Crystal record: SrScNi2Ga2 (P-3m1)

This crystal was derived from SrScPt2Ga2 (P-3m1) by replacing Pt by Ni.

The DFT code relaxed the cell in r2SCAN, with the DFT code's soft PAW datasets, plane waves to 500 eV, Gaussian smearing of 0.1 eV. A copy was also relaxed with the hybrid HSE06, PBEsol and the machine-learned potential SevenNet-l3i5.

Computing times, on virtual CPUs of a shared AMD EPYC server
Method | k-points | One run
r2SCAN | 11×11×6 | 61 s on 1 CPU
PBEsol | 11×11×6 | 37 s on 1 CPU
r2SCAN+rVV10 | 11×11×6 | 32 s on 1 CPU
HSE06 | 9×9×5 | 39 s on 6 CPUs
SevenNet-l3i5 | n/a | under 1 s on 1 CPU
PBEsol+DMFT (w2dynamics) | 10×10×6 | not given
One run is the wall time to compute the 6-atom cell from scratch, at fixed geometry with those k-points, plus any analysis of its bands, orbitals and charges, which differs between methods. DMFT's k-points and times are for primitive cells, which can have fewer atoms, and one run covers its bands and all the iterations of its loop.

The properties listed below are for a state with no moment on Ni. HSE06 tends to make a metal's bands too wide and its moments too large, so a GGA is often nearer to measurement. The density of states is a broadened average over interpolated bands, and can be 20% or more from the value at the Fermi level itself.

Formation energy (eV/atom): r2SCAN gives −0.530, HSE06 gives −0.510, PBEsol gives −0.522, SevenNet-l3i5 gives −0.518
Volume per atom (Å³): r2SCAN gives 19.13, HSE06 gives 19.36, PBEsol gives 18.63, SevenNet-l3i5 gives 19.44
Bulk modulus (GPa): r2SCAN gives 72, HSE06 gives 68, PBEsol gives 73, SevenNet-l3i5 gives 65
Density of states at E_F (states/eV per atom): r2SCAN gives 0.81, HSE06 gives 0.65, PBEsol gives 0.83
Shear modulus (GPa): r2SCAN gives 26, PBEsol gives 26, SevenNet-l3i5 gives 19
Debye temperature from elasticity (K): r2SCAN gives 267, PBEsol gives 266, SevenNet-l3i5 gives 230
Highest phonon at Γ (cm⁻¹): HSE06 gives 246, PBEsol gives 248, SevenNet-l3i5 gives 220

It has no band gap in r2SCAN, and the states at the Fermi level are mainly Ga p and Ni d. It has none in HSE06 either. Dynamical mean-field theory (PBEsol+DMFT in w2dynamics; U = 8.5 eV and J = 0.93 eV on Ni d) describes the paramagnet at 600 K. Such results depend on U and J. The paramagnet is a Fermi liquid. It has a mass enhancement of 1.1 and no large unscreened d moment.

At 0 K, PBEsol finds no imaginary vibration at the zone centre.

The crystal is trigonal (P-3m1). Its primitive cell in POSCAR format:
SrScNi2Ga2
1.0
4.2569 0 0
-2.1285 3.6866 0
0 0 7.3133
Sc Ga Sr Ni
1 2 1 2
Direct
0 0 0.5
0.3333 0.6667 0.6905
0.6667 0.3333 0.3095
0 0 0
0.3333 0.6667 0.3315
0.6667 0.3333 0.6685